Relaxed structures from a DFT study of interstitial N in Y2O3 (Ia-3)

They can include metastable forms and reference structures, such as a clean host or a free molecule. Learned potentials proposed many of the starting structures, and made any amorphous part.

A periodic cell (NO48Y32, charge -3), relaxed in r2SCAN:
81
Lattice="0 0 -10.6087 0 10.6087 0 10.6087 0 0" pbc="T T T"
Y 7.958 7.64 -10.601
Y 0.193 0.193 -10.421
Y 2.487 2.849 -10.438
O 4.074 1.447 -9.723
O 6.787 3.942 -9.578
O 1.496 6.681 -9.608
O 9.121 9.243 -9.529
O 4.27 9.134 -9.261
N 1.447 1.448 -9.167
O 9.338 1.545 -9.209
O 0.893 4.075 -9.166
O 6.327 6.821 -9.237
O 6.681 1.005 -9.119
O 3.901 4.272 -9.087
O 9.19 6.364 -9.143
O 1.406 9.338 -9.069
Y 5.317 2.642 -8.34
Y 10.584 7.936 -8.298
Y 2.849 0.177 -8.129
Y 8.291 0.005 -7.965
Y 2.274 5.318 -7.971
Y 7.609 5.308 -7.963
Y 0.177 2.487 -7.765
Y 5.258 7.996 -7.615
O 9.193 4.331 -6.773
O 3.922 6.351 -6.796
O 6.674 9.561 -6.804
O 4.27 1.527 -6.712
O 6.351 3.817 -6.693
O 1.035 6.787 -6.673
O 9.545 9.084 -6.659
O 1.448 0.892 -6.54
O 9.134 1.354 -6.344
O 1.525 3.903 -6.342
O 6.777 6.69 -6.348
O 3.841 9.193 -6.282
Y 5.279 0.004 -5.351
Y 7.996 3 -5.356
Y 2.642 2.276 -5.296
Y 0.003 5.264 -5.334
Y 5.29 5.29 -5.324
Y 2.65 7.608 -5.307
Y 7.945 8.293 -5.304
Y 10.588 10.597 -5.27
O 6.82 1.378 -4.289
O 3.818 3.922 -4.264
O 9.118 6.677 -4.273
O 1.47 9.19 -4.252
O 1.005 1.497 -3.933
O 9.561 3.811 -3.939
O 4.266 6.777 -3.925
O 6.34 9.117 -3.938
O 3.94 1.036 -3.826
O 6.69 4.267 -3.838
O 1.378 6.326 -3.793
O 9.213 9.524 -3.779
Y 5.308 2.652 -3.006
Y 0.013 7.958 -2.975
Y 7.639 0.014 -2.657
Y 8.292 5.31 -2.669
Y 2.315 10.583 -2.679
Y 3.001 5.258 -2.618
Y 0.003 2.65 -2.323
Y 5.31 7.944 -2.323
O 9.242 1.086 -1.493
O 1.354 4.27 -1.48
O 6.676 6.34 -1.496
O 3.955 9.545 -1.531
O 6.364 1.471 -1.425
O 4.335 3.842 -1.421
O 9.524 6.836 -1.4
O 1.083 9.121 -1.371
O 1.544 1.405 -1.276
O 9.085 3.956 -1.068
O 3.811 6.675 -1.053
O 6.835 9.214 -1.092
Y 7.935 2.317 -0.03
Y 5.263 5.28 -0.001
Y 10.597 5.345 -0.026
Y 2.649 8.292 -0.001
Y 5.344 10.588 -0.018

A periodic cell (NO48Y32, charge -1), relaxed in r2SCAN:
81
Lattice="0 0 -10.6087 0 10.6087 0 10.6087 0 0" pbc="T T T"
Y 5.321 0.002 -10.587
Y 7.964 2.308 -10.603
O 9.107 9.208 -9.663
O 3.817 1.382 -9.566
O 6.8 3.934 -9.576
O 1.537 6.672 -9.621
O 9.577 1.528 -9.255
O 1.488 9.605 -9.295
O 1.05 3.816 -9.235
O 9.21 6.303 -9.162
O 6.335 6.802 -9.235
O 4.287 9.117 -9.242
O 6.714 1.043 -9.119
O 3.937 4.259 -9.121
Y 0.067 7.953 -8.399
Y 5.321 2.639 -8.309
Y 2.937 0.007 -7.955
Y 2.311 5.308 -7.965
Y 7.604 5.322 -7.967
Y 8.408 10.573 -7.941
Y 10.602 2.661 -7.609
Y 5.299 7.985 -7.619
N 10.495 9.753 -7.213
O 1.455 1.209 -6.807
O 9.215 4.287 -6.8
O 3.916 6.37 -6.813
O 6.67 9.574 -6.784
O 4.287 1.51 -6.689
O 6.329 3.831 -6.692
O 1.048 6.781 -6.721
O 9.4 8.882 -6.635
O 3.8 9.255 -6.36
O 9.068 1.426 -6.309
O 1.488 3.98 -6.338
O 6.766 6.682 -6.344
Y 5.302 0.032 -5.329
Y 10.6 0.06 -5.265
Y 2.663 2.349 -5.317
Y 7.939 3.027 -5.309
Y 5.279 5.322 -5.318
Y 10.592 5.337 -5.331
Y 2.611 7.651 -5.339
Y 7.864 8.277 -5.243
O 6.788 1.401 -4.252
O 3.816 3.958 -4.254
O 9.083 6.679 -4.246
O 1.489 9.255 -4.239
O 1.086 1.55 -3.923
O 9.561 3.825 -3.934
O 4.24 6.827 -3.949
O 6.301 9.141 -3.913
O 3.935 1.068 -3.818
O 6.665 4.285 -3.811
O 1.364 6.37 -3.83
O 9.19 9.559 -3.79
Y 5.301 2.666 -2.995
Y 10.594 7.977 -3.006
Y 2.316 0.022 -2.663
Y 2.987 5.324 -2.669
Y 8.3 5.303 -2.655
Y 7.596 0.017 -2.646
Y 0.004 2.667 -2.318
Y 5.295 7.965 -2.312
O 9.228 1.062 -1.517
O 1.383 4.269 -1.506
O 6.676 6.346 -1.509
O 3.937 9.585 -1.508
O 6.341 1.507 -1.373
O 4.253 3.82 -1.381
O 9.572 6.793 -1.391
O 1.043 9.127 -1.42
O 1.496 1.397 -1.057
O 9.119 3.929 -1.053
O 3.828 6.678 -1.074
O 6.787 9.229 -1.056
Y 0.01 0.006 -0.011
Y 2.656 2.999 0
Y 5.302 5.306 -0.006
Y 10.606 5.296 -0.013
Y 7.956 7.599 -0.015
Y 2.678 8.324 -0.045

A periodic cell (NO48Y32, charge +1), relaxed in r2SCAN:
81
Lattice="0 0 -10.6087 0 10.6087 0 10.6087 0 0" pbc="T T T"
Y 10.561 0.132 -10.584
O 3.926 1.425 -9.645
O 6.778 3.966 -9.588
O 9.15 9.266 -9.552
O 1.479 6.776 -9.544
O 9.387 1.615 -9.278
O 1.029 3.853 -9.265
O 4.309 9.103 -9.279
O 6.36 6.815 -9.241
O 6.654 1.052 -9.132
O 3.914 4.289 -9.134
O 9.222 6.348 -9.129
O 1.369 9.636 -8.809
N 1.235 0.486 -8.547
Y 5.331 2.704 -8.335
Y 10.528 7.902 -8.241
Y 3.306 0.024 -8
Y 8.266 0.029 -7.972
Y 2.297 5.309 -7.971
Y 7.606 5.315 -7.974
Y 10.525 2.687 -7.713
Y 5.324 7.937 -7.607
O 1.219 0.696 -7.1
O 9.235 4.274 -6.829
O 3.918 6.342 -6.804
O 6.675 9.577 -6.804
O 4.275 1.541 -6.672
O 6.358 3.831 -6.696
O 1.034 6.763 -6.674
O 9.525 9.102 -6.669
O 9.132 1.388 -6.369
O 1.478 3.83 -6.405
O 6.798 6.685 -6.356
O 3.873 9.216 -6.31
Y 2.716 2.363 -5.277
Y 7.958 3.004 -5.321
Y 0.01 5.286 -5.301
Y 5.31 5.317 -5.317
Y 2.656 7.623 -5.315
Y 7.948 8.285 -5.303
Y 5.334 10.606 -5.274
Y 10.541 10.561 -5.274
O 6.819 1.389 -4.27
O 3.801 3.933 -4.277
O 9.137 6.684 -4.271
O 1.481 9.235 -4.249
O 1.053 1.503 -4.035
O 9.556 3.817 -3.948
O 4.266 6.801 -3.936
O 6.365 9.127 -3.929
O 3.935 1.068 -3.809
O 6.68 4.274 -3.825
O 1.384 6.351 -3.813
O 9.235 9.555 -3.809
Y 5.319 2.671 -2.999
Y 0.014 7.956 -2.977
Y 2.305 0.012 -2.66
Y 7.635 0.014 -2.664
Y 2.999 5.319 -2.658
Y 8.296 5.325 -2.669
Y 0.008 2.685 -2.346
Y 5.319 7.967 -2.334
O 9.246 1.078 -1.51
O 1.385 4.28 -1.51
O 6.681 6.367 -1.502
O 3.931 9.568 -1.529
O 6.355 1.496 -1.425
O 4.267 3.836 -1.392
O 9.56 6.818 -1.386
O 1.046 9.155 -1.305
O 1.486 1.41 -1.095
O 9.131 3.958 -1.079
O 3.794 6.714 -1.055
O 6.828 9.243 -1.074
Y 5.349 0.02 -0.064
Y 7.91 2.379 -0.055
Y 2.656 2.993 -0.007
Y 0.007 5.334 -0.033
Y 5.297 5.337 -0.01
Y 7.963 7.638 -0.014
Y 2.695 8.294 -0.042

A periodic cell (NO48Y32, charge +1, atomic moments summing to 1.6 μB), relaxed in r2SCAN:
81
Lattice="0 0 -10.6087 0 10.6087 0 10.6087 0 0" pbc="T T T"
Y 7.917 2.282 -10.584
Y 2.648 2.995 -10.606
Y 10.6 5.346 -10.57
Y 7.942 7.609 -10.602
Y 2.652 8.285 -10.606
Y 10.604 10.594 -10.601
O 3.805 1.363 -9.59
O 6.791 3.919 -9.566
O 1.487 6.698 -9.566
O 9.113 9.227 -9.575
O 9.568 1.484 -9.22
O 1.029 3.807 -9.234
O 6.343 6.771 -9.232
O 4.263 9.094 -9.243
O 6.684 1.02 -9.137
O 3.921 4.25 -9.119
O 9.219 6.348 -9.096
O 1.372 9.569 -9.1
Y 5.334 2.652 -8.354
Y 10.602 7.93 -8.318
Y 2.317 5.328 -7.979
Y 3.02 10.574 -7.978
Y 8.274 10.592 -7.975
Y 7.621 5.281 -7.948
Y 0.019 2.636 -7.602
Y 5.308 7.933 -7.624
O 4.398 1.415 -6.774
O 9.242 4.219 -6.768
O 3.937 6.333 -6.793
O 6.678 9.54 -6.796
O 1.448 1.054 -6.721
O 6.344 3.786 -6.678
O 1.031 6.797 -6.671
O 9.525 9.051 -6.726
O 1.544 3.947 -6.413
O 6.813 6.669 -6.362
O 3.807 9.203 -6.358
O 9.142 1.323 -6.343
Y 2.938 2.436 -5.558
Y 10.591 10.431 -5.463
Y 7.957 2.962 -5.285
Y 0.02 5.264 -5.282
Y 5.351 5.326 -5.292
Y 2.664 7.587 -5.303
Y 7.94 8.265 -5.302
Y 5.307 10.55 -5.301
O 6.768 1.35 -4.262
O 3.875 3.957 -4.294
O 9.124 6.659 -4.265
O 1.51 9.241 -4.262
N 1.184 2.438 -4.028
O 3.828 1.075 -3.9
O 9.535 3.785 -3.85
O 4.266 6.794 -3.918
O 6.353 9.085 -3.921
O 9.245 9.55 -3.853
O 0.655 1.299 -3.803
O 6.691 4.242 -3.801
O 1.38 6.334 -3.808
Y 5.297 2.64 -3.005
Y 0.002 7.942 -2.997
Y 2.993 5.29 -2.652
Y 8.28 5.323 -2.651
Y 7.623 10.597 -2.663
Y 2.353 10.547 -2.616
Y 5.306 7.935 -2.302
Y 10.469 2.769 -2.07
O 6.67 6.343 -1.494
O 3.927 9.56 -1.506
O 9.191 1.041 -1.443
O 6.326 1.476 -1.388
O 4.245 3.797 -1.392
O 1.356 4.31 -1.435
O 9.553 6.816 -1.374
O 1.056 9.111 -1.377
O 1.474 1.389 -1.094
O 6.799 9.223 -1.052
O 9.049 3.978 -0.955
O 3.801 6.672 -1.041
Y 5.299 5.297 -0.007
Y 5.309 10.592 -0.009

A periodic cell (NO48Y32, charge +3), relaxed in r2SCAN:
81
Lattice="0 0 -10.6087 0 10.6087 0 10.6087 0 0" pbc="T T T"
O 3.846 1.377 -9.586
O 6.78 3.925 -9.575
O 1.45 6.81 -9.514
O 9.172 9.201 -9.544
O 9.568 1.535 -9.311
O 1.031 3.869 -9.254
O 6.325 6.801 -9.235
O 4.214 9.092 -9.25
O 6.688 1.036 -9.115
O 3.911 4.264 -9.128
O 9.19 6.28 -9.123
O 1.21 9.853 -8.717
Y 5.32 2.694 -8.318
Y 10.46 7.77 -8.23
Y 3.356 -0.001 -7.956
Y 8.321 0 -7.959
Y 2.317 5.307 -7.958
Y 7.546 5.305 -7.959
N 0.471 10.605 -7.952
Y 10.46 2.839 -7.688
Y 5.32 7.916 -7.597
O 1.209 0.738 -7.181
O 9.19 4.327 -6.795
O 3.912 6.346 -6.785
O 6.689 9.574 -6.801
O 4.211 1.52 -6.665
O 6.327 3.808 -6.68
O 1.03 6.742 -6.662
O 9.571 9.078 -6.606
O 9.173 1.41 -6.373
O 1.452 3.796 -6.405
O 6.782 6.686 -6.341
O 3.848 9.231 -6.327
Y 5.335 0.001 -5.261
Y 7.938 3.006 -5.294
Y 0.002 5.288 -5.262
Y 5.304 5.318 -5.294
Y 2.642 7.615 -5.293
Y 7.924 8.264 -5.277
Y 2.722 2.391 -5.217
Y 10.456 10.595 -5.116
O 6.81 1.379 -4.268
O 3.806 3.939 -4.252
O 9.13 6.675 -4.255
O 1.454 9.256 -4.258
O 1.059 1.507 -3.999
O 9.557 3.802 -3.933
O 4.252 6.803 -3.929
O 6.34 9.114 -3.928
O 3.94 1.066 -3.788
O 6.677 4.265 -3.814
O 1.383 6.344 -3.801
O 9.2 9.541 -3.739
Y 5.323 2.672 -2.976
Y 0.004 7.919 -2.975
Y 2.331 0 -2.651
Y 7.564 0.001 -2.654
Y 3.004 5.307 -2.652
Y 8.288 5.304 -2.655
Y 0.001 2.69 -2.33
Y 5.323 7.937 -2.332
O 9.2 1.065 -1.564
O 1.383 4.264 -1.508
O 6.678 6.344 -1.493
O 3.94 9.543 -1.516
O 6.339 1.495 -1.38
O 4.253 3.809 -1.379
O 9.554 6.808 -1.375
O 1.059 9.102 -1.305
O 9.129 3.934 -1.052
O 3.806 6.673 -1.052
O 1.454 1.356 -1.047
O 6.81 9.231 -1.042
Y 10.459 0.017 -0.185
Y 2.72 8.22 -0.086
Y 5.336 0.001 -0.046
Y 7.921 2.347 -0.031
Y 2.644 2.996 -0.014
Y 0.002 5.322 -0.047
Y 5.302 5.293 -0.011
Y 7.936 7.604 -0.011

A periodic cell (NO48Y32, charge -2, atomic moments summing to 0.8 μB), relaxed in r2SCAN:
81
Lattice="0 0 -10.6087 0 10.6087 0 10.6087 0 0" pbc="T T T"
Y 7.957 7.636 -10.605
Y 2.553 2.923 -10.465
Y 0.136 0.13 -10.438
O 4.046 1.429 -9.711
O 6.788 3.938 -9.579
O 1.496 6.683 -9.601
O 9.126 9.246 -9.538
O 4.277 9.13 -9.262
O 9.359 1.538 -9.207
O 0.925 4.047 -9.199
O 6.327 6.812 -9.239
O 6.681 1.009 -9.123
N 1.46 1.43 -9.115
O 3.903 4.266 -9.09
O 9.196 6.361 -9.143
O 1.407 9.359 -9.065
Y 5.328 2.642 -8.337
Y 10.587 7.935 -8.292
Y 2.95 0.112 -8.102
Y 8.284 0.005 -7.959
Y 2.279 5.329 -7.964
Y 7.612 5.308 -7.964
Y 0.104 2.576 -7.733
Y 5.273 7.982 -7.614
O 9.214 4.303 -6.795
O 3.922 6.354 -6.796
O 6.671 9.56 -6.8
O 1.402 0.939 -6.654
O 4.268 1.511 -6.717
O 6.355 3.813 -6.693
O 1.037 6.79 -6.669
O 9.549 9.096 -6.664
O 1.513 3.908 -6.351
O 6.782 6.684 -6.351
O 9.127 1.367 -6.343
O 3.821 9.213 -6.32
Y 2.642 2.277 -5.315
Y 7.985 3 -5.338
Y -0.001 5.274 -5.324
Y 5.292 5.29 -5.322
Y 2.652 7.617 -5.305
Y 7.948 8.291 -5.308
Y 5.282 10.604 -5.335
Y 10.596 10.602 -5.291
O 6.807 1.378 -4.287
O 3.808 3.915 -4.266
O 9.118 6.677 -4.273
O 1.481 9.21 -4.25
O 1.027 1.494 -3.929
O 9.564 3.809 -3.934
O 4.264 6.779 -3.931
O 6.343 9.115 -3.94
O 3.93 1.036 -3.827
O 6.678 4.263 -3.826
O 1.375 6.332 -3.794
O 9.222 9.541 -3.799
Y 5.299 2.647 -3.002
Y 0.009 7.966 -2.983
Y 7.641 0.012 -2.664
Y 8.29 5.307 -2.668
Y 2.308 10.597 -2.66
Y 2.996 5.268 -2.63
Y 0.002 2.647 -2.312
Y 5.307 7.943 -2.327
O 9.25 1.065 -1.483
O 1.367 4.262 -1.476
O 6.673 6.336 -1.496
O 3.947 9.546 -1.528
O 6.365 1.475 -1.424
O 4.278 3.807 -1.385
O 9.526 6.836 -1.404
O 1.066 9.131 -1.363
O 1.531 1.405 -1.174
O 9.098 3.95 -1.066
O 3.811 6.67 -1.053
O 6.834 9.213 -1.095
Y 7.937 2.314 -0.031
Y 5.275 5.284 -0.007
Y 10.598 5.353 -0.033
Y 2.648 8.287 -0.006
Y 5.351 10.588 -0.031

A periodic cell (NO48Y32, atomic moments summing to 0.7 μB), relaxed in r2SCAN:
81
Lattice="0 0 -10.6087 0 10.6087 0 10.6087 0 0" pbc="T T T"
Y 5.312 0.01 -10.599
O 3.824 1.394 -9.569
O 6.806 3.935 -9.58
O 1.556 6.652 -9.643
O 9.13 9.237 -9.6
O 9.567 1.501 -9.244
O 1.053 3.807 -9.246
O 9.215 6.29 -9.198
O 6.347 6.817 -9.24
O 4.279 9.138 -9.238
O 1.45 9.6 -9.246
O 6.716 1.038 -9.108
O 3.947 4.267 -9.126
Y 0.083 7.891 -8.466
Y 5.316 2.664 -8.314
Y 2.952 0.021 -7.961
Y 8.307 0.008 -7.989
Y 2.323 5.304 -7.971
Y 7.612 5.331 -7.975
Y 0.002 2.671 -7.627
Y 5.295 7.985 -7.624
N 10.421 9.388 -6.864
O 1.394 1.138 -6.767
O 9.221 4.276 -6.812
O 3.912 6.384 -6.817
O 9.303 8.588 -6.789
O 6.699 9.578 -6.774
O 4.272 1.522 -6.7
O 6.334 3.836 -6.699
O 1.056 6.771 -6.742
O 9.08 1.382 -6.35
O 1.492 3.961 -6.356
O 3.808 9.269 -6.367
O 6.749 6.682 -6.348
Y 5.298 0.047 -5.325
Y 2.683 2.362 -5.323
Y 7.935 3.033 -5.321
Y 5.269 5.326 -5.327
Y 10.599 5.337 -5.342
Y 2.609 7.671 -5.348
Y 7.797 8.236 -5.189
Y 10.595 0.214 -5.138
O 6.801 1.411 -4.261
O 3.818 3.964 -4.259
O 9.09 6.685 -4.249
O 1.487 9.307 -4.234
O 4.242 6.843 -3.954
O 1.134 1.608 -3.879
O 9.567 3.814 -3.946
O 6.278 9.165 -3.897
O 9.181 9.576 -3.864
O 3.952 1.079 -3.821
O 6.678 4.293 -3.829
O 1.365 6.392 -3.843
Y 5.309 2.685 -2.999
Y 10.604 7.992 -3.023
Y 2.99 5.34 -2.676
Y 8.304 5.31 -2.66
Y 2.347 0.038 -2.644
Y 7.591 0.033 -2.648
Y 0.016 2.697 -2.3
Y 5.29 7.969 -2.303
O 9.238 1.063 -1.531
O 1.394 4.282 -1.513
O 6.688 6.361 -1.511
O 3.943 9.595 -1.494
O 6.352 1.519 -1.372
O 4.264 3.839 -1.39
O 9.58 6.812 -1.402
O 1.05 9.135 -1.414
O 9.121 3.933 -1.058
O 3.831 6.693 -1.072
O 1.502 1.404 -1.043
O 6.799 9.246 -1.049
Y 0.017 0.014 -0.025
Y 7.97 2.325 -0.007
Y 2.668 3.01 -0.01
Y 0.008 5.296 -0.036
Y 5.311 5.317 -0.012
Y 7.963 7.613 -0.022
Y 2.681 8.332 -0.04

A periodic cell (NO48Y32, charge +2, atomic moments summing to 0.8 μB), relaxed in r2SCAN:
81
Lattice="0 0 -10.6087 0 10.6087 0 10.6087 0 0" pbc="T T T"
O 3.848 1.396 -9.596
O 6.771 3.959 -9.582
O 9.195 9.25 -9.558
O 1.471 6.771 -9.544
O 9.424 1.61 -9.295
O 1.033 3.859 -9.275
O 4.286 9.104 -9.259
O 6.354 6.819 -9.242
O 6.643 1.054 -9.124
O 3.914 4.285 -9.141
O 9.208 6.315 -9.141
O 1.448 9.543 -8.682
N 0.989 0.221 -8.533
Y 5.316 2.713 -8.328
Y 10.501 7.832 -8.232
Y 8.289 0.029 -7.982
Y 2.31 5.308 -7.975
Y 7.583 5.319 -7.973
Y 3.384 10.603 -7.942
Y 10.494 2.774 -7.714
Y 5.344 7.929 -7.601
O 1.213 0.667 -7.262
O 9.22 4.308 -6.823
O 3.925 6.35 -6.804
O 6.685 9.595 -6.805
O 4.249 1.537 -6.656
O 6.345 3.826 -6.692
O 1.041 6.75 -6.672
O 9.55 9.117 -6.671
O 9.174 1.408 -6.384
O 1.469 3.814 -6.415
O 6.807 6.696 -6.351
O 3.895 9.227 -6.308
Y 5.353 0.008 -5.25
Y 7.96 3.014 -5.314
Y 0.015 5.294 -5.288
Y 5.321 5.334 -5.307
Y 2.659 7.622 -5.311
Y 7.955 8.297 -5.303
Y 2.734 2.403 -5.244
Y 10.53 10.573 -5.246
O 6.828 1.398 -4.272
O 3.813 3.96 -4.263
O 9.151 6.701 -4.273
O 1.488 9.251 -4.266
O 1.067 1.515 -4.047
O 9.563 3.824 -3.952
O 4.272 6.819 -3.936
O 6.37 9.132 -3.923
O 3.949 1.088 -3.792
O 6.692 4.285 -3.829
O 1.394 6.356 -3.816
O 9.244 9.575 -3.8
Y 5.337 2.692 -2.99
Y 0.025 7.954 -2.984
Y 2.321 0.017 -2.669
Y 7.616 0.02 -2.665
Y 3.013 5.337 -2.653
Y 8.302 5.334 -2.672
Y 0.009 2.701 -2.36
Y 5.322 7.969 -2.328
O 9.226 1.096 -1.548
O 1.391 4.282 -1.527
O 6.687 6.371 -1.501
O 3.929 9.57 -1.518
O 6.341 1.499 -1.413
O 4.27 3.837 -1.389
O 9.565 6.832 -1.391
O 1.048 9.157 -1.306
O 1.476 1.404 -1.094
O 9.132 3.959 -1.082
O 6.824 9.255 -1.056
O 3.801 6.715 -1.046
Y 5.337 0.025 -0.06
Y 10.502 0.112 -0.103
Y 7.903 2.387 -0.056
Y 0.012 5.338 -0.054
Y 2.654 3.009 -0.024
Y 5.302 5.333 -0.015
Y 7.963 7.637 -0.017
Y 2.694 8.278 -0.05

A periodic cell (NO48Y32, charge +3), relaxed in r2SCAN:
81
Lattice="0 0 -10.6087 0 10.6087 0 10.6087 0 0" pbc="T T T"
Y 0.018 0.01 -10.601
Y 7.983 2.31 -10.605
Y 2.658 8.314 -10.606
O 1.483 6.688 -9.564
O 9.163 9.245 -9.563
O 3.831 1.441 -9.548
O 6.788 3.905 -9.484
O 6.457 6.948 -9.331
O 9.586 1.506 -9.216
O 1.11 3.803 -9.216
O 4.275 9.156 -9.239
O 6.728 0.969 -9.137
O 9.26 6.35 -9.094
O 1.4 9.58 -9.109
O 4.099 4.48 -8.726
Y 5.34 2.429 -8.352
Y 0.016 7.998 -8.305
Y 7.612 5.412 -8.008
Y 8.355 10.596 -7.951
Y 2.088 5.312 -7.934
Y 2.994 10.584 -7.934
N 4.971 5.187 -7.814
Y 5.418 8.065 -7.681
Y 10.59 2.634 -7.59
O 4.119 6.047 -7.051
O 5.474 4.219 -6.919
O 1.415 1.076 -6.785
O 6.712 9.601 -6.792
O 4.325 1.443 -6.673
O 9.053 4.228 -6.746
O 1.095 6.819 -6.656
O 9.605 9.118 -6.672
O 3.84 9.117 -6.377
O 9.149 1.371 -6.322
O 1.401 3.946 -6.315
O 6.782 6.707 -6.332
Y 0.033 0.016 -5.294
Y 2.685 2.363 -5.299
Y 10.572 5.345 -5.265
Y 7.988 8.329 -5.29
Y 5.306 10.577 -5.262
Y 8.105 2.928 -5.166
Y 2.575 7.695 -5.218
Y 5.385 5.462 -5.012
O 6.787 1.385 -4.261
O 3.844 4 -4.18
O 9.097 6.695 -4.238
O 1.507 9.25 -4.241
O 1.073 1.522 -3.929
O 9.607 3.806 -3.899
O 6.74 4.229 -3.863
O 4.197 6.888 -3.912
O 6.366 9.104 -3.917
O 3.933 1.077 -3.807
O 1.348 6.364 -3.786
O 9.252 9.591 -3.807
Y 5.302 2.647 -2.964
Y 10.596 7.987 -2.961
Y 7.635 0.015 -2.652
Y 2.321 0.022 -2.648
Y 2.959 5.332 -2.588
Y 8.343 5.315 -2.624
Y 0.017 2.639 -2.295
Y 5.31 8.01 -2.287
O 6.693 6.343 -1.551
O 9.249 1.052 -1.485
O 1.38 4.248 -1.473
O 3.93 9.585 -1.496
O 6.361 1.515 -1.371
O 9.597 6.782 -1.379
O 1.055 9.136 -1.37
O 4.275 3.832 -1.261
O 6.812 9.252 -1.064
O 1.52 1.391 -1.04
O 9.12 3.933 -1.027
O 3.853 6.689 -1.005
Y 2.606 2.947 -0.053
Y 5.415 5.373 -0.051
Y 10.603 5.311 -0.009
Y 8.029 7.69 -0.045
Y 5.325 10.595 -0.045

A periodic cell (NO48Y32, charge +2, atomic moments summing to 0.8 μB), relaxed in r2SCAN:
81
Lattice="0 0 -10.6087 0 10.6087 0 10.6087 0 0" pbc="T T T"
O 3.805 1.392 -9.607
O 6.796 3.924 -9.6
O 1.482 6.704 -9.63
O 9.103 9.236 -9.594
O 9.543 1.51 -9.267
O 6.352 6.786 -9.274
O 4.249 9.144 -9.279
O 6.668 1.042 -9.162
O 1.071 3.844 -9.152
O 3.935 4.269 -9.187
O 9.226 6.357 -9.138
O 1.359 9.575 -9.142
Y 5.3 2.651 -8.338
Y 10.589 7.963 -8.33
Y 2.372 5.417 -8.105
Y 7.627 5.306 -8.013
Y 2.995 10.594 -8.025
Y 8.269 10.596 -8.001
Y 10.52 2.601 -7.71
Y 5.327 8.012 -7.7
O 1.335 1.081 -6.859
O 3.992 6.446 -6.95
O 9.302 4.262 -6.819
O 6.686 9.583 -6.819
O 4.27 1.457 -6.723
O 6.34 3.839 -6.716
O 1.049 6.739 -6.721
O 9.549 9.1 -6.715
O 9.077 1.377 -6.399
O 6.819 6.694 -6.398
O 3.791 9.25 -6.367
O 1.887 4.033 -6.087
Y 5.371 5.414 -5.409
Y 2.632 1.971 -5.333
Y 7.938 2.998 -5.338
N 2.735 4.783 -5.295
Y 10.506 5.411 -5.271
Y 2.643 7.594 -5.335
Y 7.938 8.316 -5.336
Y 5.332 10.581 -5.341
Y 10.547 10.577 -5.333
O 3.47 3.955 -4.468
O 6.797 1.382 -4.279
O 9.06 6.692 -4.279
O 1.479 9.242 -4.305
O 9.542 3.834 -3.96
O 6.33 9.105 -3.958
O 0.994 1.447 -3.947
O 6.588 4.269 -3.858
O 4.238 6.747 -3.947
O 9.196 9.578 -3.854
O 3.929 1.063 -3.814
O 1.283 6.421 -3.747
Y 5.344 2.616 -2.982
Y 10.558 7.999 -2.983
Y 8.258 5.303 -2.66
Y 7.607 10.6 -2.676
Y 2.906 5.418 -2.562
Y 2.273 10.588 -2.646
Y 10.582 2.652 -2.333
Y 5.295 7.962 -2.34
O 9.211 1.043 -1.522
O 4.206 3.843 -1.501
O 1.343 4.269 -1.482
O 6.661 6.356 -1.531
O 3.909 9.57 -1.533
O 6.329 1.516 -1.42
O 9.535 6.784 -1.398
O 1.02 9.134 -1.397
O 1.468 1.39 -1.064
O 9.09 3.924 -1.07
O 6.779 9.239 -1.077
O 3.793 6.705 -1.035
Y 5.289 0.006 -0.043
Y 10.586 0 -0.033
Y 7.937 2.307 -0.039
Y 2.637 3.001 -0.027
Y 5.321 5.302 -0.049
Y 10.563 5.304 -0.015
Y 7.942 7.626 -0.032
Y 2.636 8.338 -0.031

A periodic cell (NO48Y32, charge +1, atomic moments summing to 1.5 μB), relaxed in r2SCAN:
81
Lattice="0 0 -10.6087 0 10.6087 0 10.6087 0 0" pbc="T T T"
Y 10.596 0.015 -10.58
Y 7.962 2.338 -10.585
Y 2.647 3 -10.582
Y 10.605 5.306 -10.578
Y 7.971 7.599 -10.558
Y 5.295 5.302 -10.542
Y 2.598 8.248 -10.527
Y 5.431 0.033 -10.441
O 9.096 9.245 -9.555
O 3.833 1.368 -9.55
O 6.787 3.932 -9.528
O 1.49 6.684 -9.539
O 9.562 1.503 -9.215
O 1.038 3.82 -9.208
O 6.345 6.809 -9.192
O 4.244 9.113 -9.249
O 6.707 1.083 -9.051
O 3.913 4.262 -9.073
O 9.231 6.356 -9.08
O 1.363 9.559 -9.094
Y 5.292 2.672 -8.252
Y 10.594 7.964 -8.262
Y 2.98 0.008 -7.93
Y 8.298 0.012 -7.921
Y 2.294 5.31 -7.917
Y 7.611 5.309 -7.919
Y 10.587 2.679 -7.596
Y 5.291 7.959 -7.579
O 1.359 1.064 -6.806
O 9.219 4.278 -6.756
O 3.908 6.358 -6.778
O 6.652 9.589 -6.777
O 4.25 1.492 -6.65
O 6.351 3.801 -6.657
O 1.04 6.82 -6.653
O 9.544 9.129 -6.684
O 9.079 1.401 -6.342
O 1.478 3.95 -6.33
O 6.781 6.686 -6.325
O 3.792 9.239 -6.329
Y 10.552 0.019 -5.334
Y 2.639 2.343 -5.314
Y 7.94 2.999 -5.266
Y 5.285 5.274 -5.31
Y 10.603 5.324 -5.283
Y 2.65 7.63 -5.264
Y 7.958 8.303 -5.306
Y 5.261 10.596 -5.244
O 1.408 9.266 -4.309
O 6.758 1.375 -4.213
O 3.789 3.932 -4.234
O 9.114 6.703 -4.233
O 0.947 1.567 -3.965
O 9.559 3.83 -3.903
O 4.296 6.732 -3.932
O 6.394 9.08 -3.919
O 3.841 1.106 -3.771
O 6.672 4.278 -3.778
O 1.383 6.375 -3.781
O 9.222 9.591 -3.793
Y 5.278 2.667 -2.956
Y 10.602 7.978 -2.981
Y 2.073 0.149 -2.764
O 3.855 9.27 -2.699
Y 2.995 5.322 -2.627
Y 8.338 5.289 -2.641
Y 7.594 10.603 -2.628
Y 5.527 7.71 -2.391
Y 10.568 2.699 -2.269
O 9.213 1.047 -1.47
O 1.374 4.287 -1.463
N 3.972 9.724 -1.522
O 6.758 6.233 -1.408
O 1.108 9.151 -1.373
O 6.332 1.481 -1.321
O 4.248 3.84 -1.339
O 9.584 6.819 -1.347
O 1.448 1.422 -1.034
O 9.122 3.937 -1.009
O 3.882 6.767 -1.048
O 6.728 9.178 -1.036
